Relaxed structures: GaAlAs2

One point defect at a time was put into GaAlAs2: Ga vacancy (site 1 of 3); As vacancy (site 6 of 6); Ga interstitial. The perfect cell has 48 atoms. Its lattice was held, and the atoms relaxed.

A neutral Ga vacancy (site 1 of 3) in GaAlAs2 (Pm), 48-atom cell, relaxed in r2SCAN:
47
Lattice="6.946 -8.0273 0.0004 6.946 8.0273 0.0004 -6.9455 0 9.8238" pbc="T T T"
As 6.966 0 2.324
As 6.947 -4.011 2.449
As 6.947 4.011 2.449
As 3.481 -2.005 2.458
As 10.413 -2.009 2.459
As 0.003 0 2.454
As 3.481 2.005 2.458
As 10.413 2.009 2.459
Ga 5.821 -1.963 3.238
Al 9.239 0 3.248
Ga 5.821 1.963 3.238
Ga 5.786 -6.017 3.268
Al 2.315 -4.006 3.278
Al 2.324 0 3.278
Al 2.315 4.006 3.278
Ga 5.786 6.017 3.268
As 2.312 -4.006 5.743
As -1.157 -2.005 5.726
As 5.792 -2.001 5.72
As 2.307 0 5.738
As 9.262 0 5.73
As -1.157 2.005 5.726
As 5.792 2.001 5.72
As 2.312 4.006 5.743
Al 4.635 -4.014 6.547
Al 4.63 0 6.548
Al 4.635 4.014 6.547
Ga 1.156 -6.019 6.551
Ga 1.143 -1.993 6.612
Al -2.293 0 6.588
Ga 1.143 1.993 6.612
Ga 1.156 6.019 6.551
As 1.179 -6.021 9.005
As -2.328 -4.024 9.004
As -2.202 0 9.029
As 4.614 0 9.007
As -2.328 4.024 9.004
As 1.179 6.021 9.005
As 1.077 -1.895 9.059
As 1.077 1.895 9.059
Ga 0.008 -3.968 9.814
Al -3.421 -1.972 9.82
Al 3.421 -1.998 9.822
Ga 6.931 0 9.822
Al -3.421 1.972 9.82
Al 3.421 1.998 9.822
Ga 0.008 3.968 9.814

A neutral Ga vacancy (site 1 of 3) in GaAlAs2 (Pm), 48-atom cell, relaxed in PBEsol:
47
Lattice="6.9389 -8.0194 0.0021 6.9389 8.0194 0.0021 -6.9359 0 9.8128" pbc="T T T"
As 6.96 0 2.208
As 6.938 -4.008 2.442
As 3.486 -2.002 2.449
As 3.486 2.002 2.449
As 6.938 4.008 2.442
As 10.398 -2.007 2.462
As 0.001 0 2.45
As 10.398 2.007 2.462
Ga 5.829 -1.945 3.215
Al 9.206 0 3.243
Ga 5.829 1.945 3.215
Ga 5.779 -6.012 3.268
Al 2.31 -3.996 3.282
Al 2.325 0 3.278
Al 2.31 3.996 3.282
Ga 5.779 6.012 3.268
As -1.154 -1.998 5.725
As 5.792 -1.993 5.697
As 2.296 0 5.745
As 9.254 0 5.729
As -1.154 1.998 5.725
As 5.792 1.993 5.697
As 2.302 -3.989 5.751
As 2.302 3.989 5.751
Ga 1.155 -6.014 6.544
Al 4.632 -4.006 6.538
Al 4.625 0 6.543
Al 4.632 4.006 6.538
Ga 1.155 6.014 6.544
Ga 1.137 -1.986 6.64
Al -2.295 0 6.61
Ga 1.137 1.986 6.64
As 1.19 -6.016 8.998
As -2.318 -4.026 8.996
As 4.604 0 9.006
As -2.318 4.026 8.996
As 1.19 6.016 8.998
As 1.013 -1.805 9.097
As -2.061 0 9.063
As 1.013 1.805 9.097
Ga 0.028 -3.955 9.792
Al 3.386 -1.999 9.807
Al -3.391 -1.947 9.793
Ga 6.928 0 9.811
Al -3.391 1.947 9.793
Al 3.386 1.999 9.807
Ga 0.028 3.955 9.792

A neutral As vacancy (site 6 of 6) in GaAlAs2 (Pm), 48-atom cell, relaxed in r2SCAN:
47
Lattice="6.946 -8.0273 0.0004 6.946 8.0273 0.0004 -6.9455 0 9.8238" pbc="T T T"
As 6.917 -4.021 2.445
As 3.377 -2.007 2.428
As 6.917 0.008 2.445
As 0.027 -0.009 2.456
As 3.462 2.007 2.451
As 10.408 2.007 2.452
As 6.973 4.023 2.456
As 3.484 6.02 2.46
Ga 5.727 -2.007 3.178
Al 9.251 -0.002 3.241
Al 2.305 4.016 3.241
Ga 5.777 -6.046 3.267
Al 2.309 -4.019 3.326
Al 2.309 0.005 3.326
Ga 5.777 2.032 3.267
Ga 5.815 6.02 3.288
As -1.156 -2.007 5.749
As 5.704 -2.007 5.683
As 9.257 0.047 5.732
As -1.173 1.981 5.741
As 5.773 2.033 5.742
As 2.311 3.966 5.731
As 2.343 -4.013 5.778
As 2.343 -0.001 5.778
Ga 1.121 6.02 6.11
Ga 1.125 -5.978 6.599
Al 4.658 -4.04 6.613
Ga 1.161 -2.007 6.584
Al -2.318 -0.022 6.598
Al 4.658 0.026 6.613
Ga 1.125 1.964 6.599
Al 4.628 4.035 6.599
As 1.181 -5.966 9.04
As -2.485 -3.93 9.041
As 1.176 -2.007 9.036
As -2.485 -0.084 9.041
As 1.181 1.952 9.04
As 4.846 -0.049 9.053
As -2.1 4.062 9.053
Ga -0.103 -3.977 9.809
Al -4.056 -2.007 9.802
Al 3.554 -2.007 9.815
Ga -6.576 -0.191 9.802
Ga -0.103 -0.036 9.809
Al 3.545 1.936 9.803
Al -3.401 2.078 9.803
Ga 0.37 4.205 9.802

A neutral As vacancy (site 6 of 6) in GaAlAs2 (Pm), 48-atom cell, relaxed in PBEsol:
47
Lattice="6.9389 -8.0194 0.0021 6.9389 8.0194 0.0021 -6.9359 0 9.8128" pbc="T T T"
As 6.908 -4.019 2.443
As 3.371 -2.005 2.41
As 0.029 -0.011 2.443
As 6.908 0.009 2.443
As 3.457 2.006 2.447
As 10.396 2.004 2.45
As 6.968 4.021 2.446
As 3.486 6.015 2.458
Ga 5.718 -2.005 3.169
Al 9.24 -0.006 3.245
Al 2.301 4.016 3.243
Ga 5.768 -6.042 3.26
Al 2.309 -4.012 3.326
Al 2.309 0.002 3.326
Ga 5.768 2.033 3.26
Ga 5.813 6.015 3.285
As -1.151 -2.005 5.74
As 5.691 -2.005 5.67
As 9.248 0.051 5.736
As -1.169 1.976 5.729
As 5.77 2.034 5.732
As 2.309 3.958 5.734
As 2.343 -4.008 5.779
As 2.343 -0.001 5.779
Ga 1.117 6.015 6.122
Ga 1.123 -5.971 6.595
Al 4.658 -4.038 6.613
Ga 1.16 -2.005 6.58
Al -2.313 -0.022 6.599
Al 4.658 0.028 6.613
Ga 1.123 1.961 6.595
Al 4.626 4.032 6.601
As 1.18 -5.96 9.036
As -2.495 -3.91 9.042
As 1.177 -2.005 9.03
As -2.495 -0.1 9.042
As 1.18 1.95 9.036
As 4.874 -0.052 9.053
As -2.065 4.062 9.051
Ga -0.112 -3.972 9.799
Al -4.109 -2.005 9.777
Al 3.558 -2.005 9.802
Ga -6.537 -0.21 9.785
Ga -0.112 -0.038 9.799
Al 3.551 1.928 9.788
Al -3.388 2.081 9.786
Ga 0.402 4.22 9.787

A neutral Ga interstitial in GaAlAs2 (Pm), 48-atom cell, relaxed in r2SCAN:
49
Lattice="6.946 -8.0273 0.0004 6.946 8.0273 0.0004 -6.9455 0 9.8238" pbc="T T T"
Ga 6.934 -3.987 0.001
Al 3.485 -2.015 0.018
Al 10.431 -1.998 0.019
Ga 6.994 -0.004 0.003
Al 10.427 2.007 0.012
Ga 6.994 4.018 0.003
Ga 6.934 8 0.001
Al 3.49 2.007 0.098
As 3.488 -6.02 2.461
As 6.957 -4.003 2.451
As 3.477 -2.006 2.464
As 0.011 -0.011 2.45
As 6.968 0.007 2.452
As 3.45 2.007 2.516
As 6.968 4.007 2.452
As 3.477 6.02 2.464
Ga 5.791 2.007 3.231
Ga 5.813 -6.02 3.25
Al 2.332 -4.018 3.256
Ga 5.8 -1.995 3.251
Al 2.312 -0.021 3.289
Al 9.278 0.004 3.257
Al 2.312 4.035 3.289
Ga 5.8 6.008 3.251
As 2.306 -3.993 5.715
As -1.132 -2.071 5.706
As 5.814 -1.943 5.706
As 2.301 -0.018 5.737
As 9.252 -0.021 5.716
As -1.109 2.007 5.706
As 5.622 2.007 5.678
As 2.301 4.031 5.737
Ga 0.922 -6.02 6.486
Al 4.71 -3.931 6.522
Al -2.236 -0.082 6.521
Ga 1.151 -2.002 6.576
Al 4.59 -0.019 6.568
Ga 1.189 2.007 6.562
Al 4.59 4.033 6.568
Ga 1.151 6.015 6.576
Ga 3.37 -6.02 7.32
As 1.125 -6.02 9.032
As -2.324 -4.016 9.011
As 1.183 -2.015 9.018
As -2.275 -0.026 9.033
As 4.622 0.002 9.011
As 1.182 2.007 9.012
As -2.275 4.04 9.033
As 1.183 6.029 9.018

A neutral Ga interstitial in GaAlAs2 (Pm), 48-atom cell, relaxed in PBEsol:
49
Lattice="6.9389 -8.0194 0.0021 6.9389 8.0194 0.0021 -6.9359 0 9.8128" pbc="T T T"
Al 3.479 -2.011 0.017
Al 10.418 -1.998 0.019
Al 10.413 2.005 0.015
Al 3.479 2.005 0.124
As 6.949 -4.002 2.448
As 0.01 -0.008 2.445
As 6.962 0.007 2.444
As 6.962 4.003 2.444
As 3.488 -6.015 2.461
As 3.478 -2.004 2.463
As 3.45 2.005 2.539
As 3.478 6.014 2.463
Ga 5.798 -1.992 3.24
Ga 5.794 2.005 3.228
Ga 5.798 6.002 3.24
Ga 5.806 -6.015 3.252
Al 2.33 -4.014 3.257
Al 2.307 -0.026 3.292
Al 9.269 0.005 3.259
Al 2.307 4.035 3.292
As 2.306 -3.998 5.717
As -1.117 -2.085 5.687
As 5.822 -1.925 5.689
As 2.29 -0.019 5.738
As 9.245 -0.012 5.72
As -1.116 2.005 5.704
As 5.613 2.005 5.669
As 2.29 4.029 5.738
Ga 0.923 -6.015 6.482
Al 4.712 -3.909 6.506
Al -2.227 -0.101 6.504
Ga 1.156 -2.008 6.574
Al 4.582 -0.018 6.564
Ga 1.18 2.005 6.558
Al 4.582 4.027 6.564
Ga 1.156 6.017 6.574
Ga 3.391 -6.015 7.327
As 1.132 -6.015 9.018
As -2.316 -4.012 9.004
As 1.178 -2.012 9.012
As -2.276 -0.018 9.017
As 4.623 0.002 9.006
As 1.18 2.005 9.002
As -2.276 4.027 9.017
As 1.178 6.022 9.012
Ga -0.006 -3.988 9.813
Ga 0.047 -0.001 9.812
Ga 0.047 4.011 9.812
Ga -0.006 7.997 9.813
